Relaxed structures: HgS

One point defect at a time was put into HgS: S vacancy; Hg vacancy; S-on-Hg antisite. The perfect cell has 32 atoms. Its lattice was held, and the atoms relaxed.

HgS (P42/mnm), relaxed in GAM (VASP):
{"group": "P4_2/mnm", "cell": {"a": 7.407, "c": 4.301}, "sites": [["Hg", "4g", 0.1867, 0.8133, 0], ["S", "4f", 0.1794, 0.1794, 0]]}

A neutral S vacancy in HgS (P42/mnm), 32-atom cell, relaxed in r2SCAN (our DFT code):
{"group": "Imm2", "cell": {"a": 10.181, "b": 16.881, "c": 10.181}, "sites": [["Hg", "4c", 0.1825, 0.5, 0.97], ["Hg", "4c", 0.2045, 0, 0.0497], ["Hg", "4d", 0, 0.0812, 0.7088], ["Hg", "4d", 0, 0.1339, 0.3299], ["Hg", "4d", 0, 0.3573, 0.6809], ["Hg", "4d", 0, 0.3795, 0.3042], ["Hg", "8e", 0.1824, 0.2533, 0.99], ["S", "2a", 0, 0, 0.1892], ["S", "2b", 0, 0.5, 0.1649], ["S", "2b", 0, 0.5, 0.7936], ["S", "4d", 0, 0.2306, 0.8111], ["S", "4d", 0, 0.2501, 0.1778], ["S", "8e", 0.1806, 0.3741, 0.4957], ["S", "8e", 0.183, 0.1235, 0.5055]]}

A neutral S vacancy in HgS (P42/mnm), 32-atom cell, relaxed in PBEsol (our DFT code):
{"group": "Imm2", "cell": {"a": 10.126, "b": 16.648, "c": 10.126}, "sites": [["Hg", "4c", 0.1836, 0.5, 0.9771], ["Hg", "4c", 0.2057, 0, 0.0458], ["Hg", "4d", 0, 0.0825, 0.7028], ["Hg", "4d", 0, 0.132, 0.3253], ["Hg", "4d", 0, 0.3601, 0.6848], ["Hg", "4d", 0, 0.3791, 0.3075], ["Hg", "8e", 0.1812, 0.2532, 0.9902], ["S", "2a", 0, 0, 0.1836], ["S", "2b", 0, 0.5, 0.1653], ["S", "2b", 0, 0.5, 0.801], ["S", "4d", 0, 0.2312, 0.8123], ["S", "4d", 0, 0.2506, 0.1756], ["S", "8e", 0.178, 0.3733, 0.4973], ["S", "8e", 0.18, 0.124, 0.5037]]}

A neutral S vacancy in HgS (P42/mnm), 32-atom cell, relaxed in GAM (VASP):
{"group": "Imm2", "cell": {"a": 10.475, "b": 17.203, "c": 10.475}, "sites": [["Hg", "4c", 0.1831, 0.5, 0.9708], ["Hg", "4c", 0.2042, 0, 0.0479], ["Hg", "4d", 0, 0.084, 0.7079], ["Hg", "4d", 0, 0.1344, 0.3285], ["Hg", "4d", 0, 0.3584, 0.6812], ["Hg", "4d", 0, 0.3794, 0.3027], ["Hg", "8e", 0.184, 0.2526, 0.9917], ["S", "2a", 0, 0, 0.1839], ["S", "2b", 0, 0.5, 0.168], ["S", "2b", 0, 0.5, 0.7988], ["S", "4d", 0, 0.2341, 0.8146], ["S", "4d", 0, 0.2505, 0.1785], ["S", "8e", 0.1803, 0.3746, 0.4971], ["S", "8e", 0.1833, 0.1235, 0.5018]]}

A neutral S vacancy in HgS (P42/mnm), 32-atom cell, relaxed in LDA (CP2K):
{"group": "Imm2", "cell": {"a": 10.04, "b": 16.561, "c": 10.04}, "sites": [["Hg", "4c", 0.1844, 0, 0.9751], ["Hg", "4c", 0.2032, 0.5, 0.0429], ["Hg", "4d", 0, 0.1208, 0.305], ["Hg", "4d", 0, 0.1399, 0.683], ["Hg", "4d", 0, 0.3679, 0.3272], ["Hg", "4d", 0, 0.4175, 0.7073], ["Hg", "8e", 0.1822, 0.2466, 0.9906], ["S", "2a", 0, 0, 0.1626], ["S", "2a", 0, 0, 0.7997], ["S", "2b", 0, 0.5, 0.1855], ["S", "4d", 0, 0.2501, 0.1754], ["S", "4d", 0, 0.2684, 0.8128], ["S", "8e", 0.1781, 0.1264, 0.495], ["S", "8e", 0.1788, 0.3763, 0.5074]]}

A neutral Hg vacancy in HgS (P42/mnm), 32-atom cell, relaxed in r2SCAN (our DFT code):
{"group": "Imm2", "cell": {"a": 10.181, "b": 16.881, "c": 10.181}, "sites": [["Hg", "2a", 0, 0, 0.8338], ["Hg", "2b", 0, 0.5, 0.1849], ["Hg", "2b", 0, 0.5, 0.8131], ["Hg", "4d", 0, 0.2438, 0.1925], ["Hg", "4d", 0, 0.2474, 0.815], ["Hg", "8e", 0.1795, 0.1253, 0.4866], ["Hg", "8e", 0.1889, 0.3786, 0.4964], ["S", "4c", 0.1776, 0, 0.0156], ["S", "4c", 0.1799, 0.5, 0.0009], ["S", "4d", 0, 0.1173, 0.3144], ["S", "4d", 0, 0.1217, 0.683], ["S", "4d", 0, 0.3735, 0.6795], ["S", "4d", 0, 0.374, 0.3192], ["S", "8e", 0.1805, 0.2505, 0.0024]]}

A neutral Hg vacancy in HgS (P42/mnm), 32-atom cell, relaxed in PBEsol (our DFT code):
{"group": "Imm2", "cell": {"a": 10.126, "b": 16.648, "c": 10.126}, "sites": [["Hg", "2a", 0, 0, 0.8319], ["Hg", "2b", 0, 0.5, 0.1844], ["Hg", "2b", 0, 0.5, 0.8134], ["Hg", "4d", 0, 0.2436, 0.1918], ["Hg", "4d", 0, 0.2482, 0.8157], ["Hg", "8e", 0.1795, 0.1256, 0.4885], ["Hg", "8e", 0.1884, 0.3789, 0.4962], ["S", "4c", 0.1748, 0, 0.015], ["S", "4c", 0.1782, 0.5, 0.0004], ["S", "4d", 0, 0.1171, 0.3167], ["S", "4d", 0, 0.1221, 0.681], ["S", "4d", 0, 0.3737, 0.6768], ["S", "4d", 0, 0.374, 0.3208], ["S", "8e", 0.1784, 0.2503, 0.0023]]}

A neutral Hg vacancy in HgS (P42/mnm), 32-atom cell, relaxed in GAM (VASP):
{"group": "Imm2", "cell": {"a": 10.475, "b": 17.203, "c": 10.475}, "sites": [["Hg", "2a", 0, 0, 0.8331], ["Hg", "2b", 0, 0.5, 0.1847], ["Hg", "2b", 0, 0.5, 0.812], ["Hg", "4d", 0, 0.2442, 0.1929], ["Hg", "4d", 0, 0.2477, 0.8138], ["Hg", "8e", 0.1805, 0.125, 0.4868], ["Hg", "8e", 0.1901, 0.3784, 0.4965], ["S", "4c", 0.179, 0, 0.0128], ["S", "4c", 0.1795, 0.5, 0.0004], ["S", "4d", 0, 0.1194, 0.3178], ["S", "4d", 0, 0.1222, 0.6842], ["S", "4d", 0, 0.3737, 0.6796], ["S", "4d", 0, 0.3745, 0.3195], ["S", "8e", 0.1803, 0.2505, 0.0022]]}

A neutral Hg vacancy in HgS (P42/mnm), 32-atom cell, relaxed in LDA (CP2K):
{"group": "Imm2", "cell": {"a": 10.04, "b": 16.561, "c": 10.04}, "sites": [["Hg", "2a", 0, 0, 0.834], ["Hg", "2b", 0, 0.5, 0.1849], ["Hg", "2b", 0, 0.5, 0.8132], ["Hg", "4d", 0, 0.2433, 0.1926], ["Hg", "4d", 0, 0.2477, 0.8148], ["Hg", "8e", 0.1789, 0.1255, 0.4866], ["Hg", "8e", 0.1896, 0.3794, 0.4969], ["S", "4c", 0.1721, 0, 0.0216], ["S", "4c", 0.1781, 0.5, 0.0003], ["S", "4d", 0, 0.1143, 0.3126], ["S", "4d", 0, 0.1215, 0.68], ["S", "4d", 0, 0.3737, 0.6765], ["S", "4d", 0, 0.3739, 0.3217], ["S", "8e", 0.1784, 0.2504, 0.002]]}

A neutral S-on-Hg antisite in HgS (P42/mnm), 32-atom cell, relaxed in r2SCAN (our DFT code):
{"group": "Imm2", "cell": {"a": 10.181, "b": 16.881, "c": 10.181}, "sites": [["Hg", "2a", 0, 0, 0.8138], ["Hg", "2b", 0, 0.5, 0.1877], ["Hg", "2b", 0, 0.5, 0.7999], ["Hg", "4d", 0, 0.2255, 0.1857], ["Hg", "4d", 0, 0.2628, 0.8219], ["Hg", "8e", 0.1826, 0.3753, 0.4765], ["Hg", "8e", 0.1955, 0.1237, 0.5326], ["S", "2a", 0, 0, 0.2211], ["S", "4c", 0.1757, 0.5, 0.9967], ["S", "4c", 0.1962, 0, 0.9652], ["S", "4d", 0, 0.1017, 0.3391], ["S", "4d", 0, 0.1315, 0.6871], ["S", "4d", 0, 0.3634, 0.2993], ["S", "4d", 0, 0.3753, 0.6676], ["S", "8e", 0.1801, 0.248, 0.0039]]}

A neutral S-on-Hg antisite in HgS (P42/mnm), 32-atom cell, relaxed in PBEsol (our DFT code):
{"group": "Imm2", "cell": {"a": 10.126, "b": 16.648, "c": 10.126}, "sites": [["Hg", "2a", 0, 0, 0.808], ["Hg", "2b", 0, 0.5, 0.1868], ["Hg", "2b", 0, 0.5, 0.8043], ["Hg", "4d", 0, 0.2311, 0.1852], ["Hg", "4d", 0, 0.2598, 0.8196], ["Hg", "8e", 0.1833, 0.3779, 0.4821], ["Hg", "8e", 0.1943, 0.125, 0.5243], ["S", "2a", 0, 0, 0.2223], ["S", "4c", 0.1744, 0.5, 0.9975], ["S", "4c", 0.1861, 0, 0.9741], ["S", "4d", 0, 0.1045, 0.3393], ["S", "4d", 0, 0.1307, 0.6821], ["S", "4d", 0, 0.3656, 0.3066], ["S", "4d", 0, 0.3754, 0.6676], ["S", "8e", 0.1785, 0.2472, 0.0023]]}

A neutral S-on-Hg antisite in HgS (P42/mnm), 32-atom cell, relaxed in LDA (CP2K):
{"group": "Imm2", "cell": {"a": 10.04, "b": 16.561, "c": 10.04}, "sites": [["Hg", "2a", 0, 0, 0.1834], ["Hg", "2a", 0, 0, 0.8007], ["Hg", "2b", 0, 0.5, 0.8095], ["Hg", "4d", 0, 0.2384, 0.8201], ["Hg", "4d", 0, 0.2722, 0.1861], ["Hg", "8e", 0.1835, 0.1216, 0.4775], ["Hg", "8e", 0.1948, 0.3746, 0.5265], ["S", "2b", 0, 0.5, 0.2247], ["S", "4c", 0.1749, 0, 0.995], ["S", "4c", 0.1833, 0.5, 0.98], ["S", "4d", 0, 0.1247, 0.6646], ["S", "4d", 0, 0.1347, 0.3034], ["S", "4d", 0, 0.369, 0.6849], ["S", "4d", 0, 0.3956, 0.343], ["S", "8e", 0.1781, 0.2532, 0.0029]]}
